Relaxed structures: Li2TaNbO6

In Li2TaNbO6, every Ta atom was replaced by Sb or Bi. Each began in the structure of Li2TaNbO6, and the atoms and the lattice relaxed within its symmetry.

Li2BiNbO6 (R3), held on the lattice of Li2TaNbO6, relaxed in PBEsol (VASP):
{"group": "R3", "cell": {"a": 5.201, "c": 14.185}, "sites": [["Bi", "3a", 0, 0, 0.8593], ["Li", "3a", 0, 0, 0.3537], ["Li", "3a", 0, 0, 0.6428], ["Nb", "3a", 0, 0, 0.142], ["O", "9b", 0.0067, 0.2906, 0.2478], ["O", "9b", 0.0138, 0.6411, 0.4196]]}
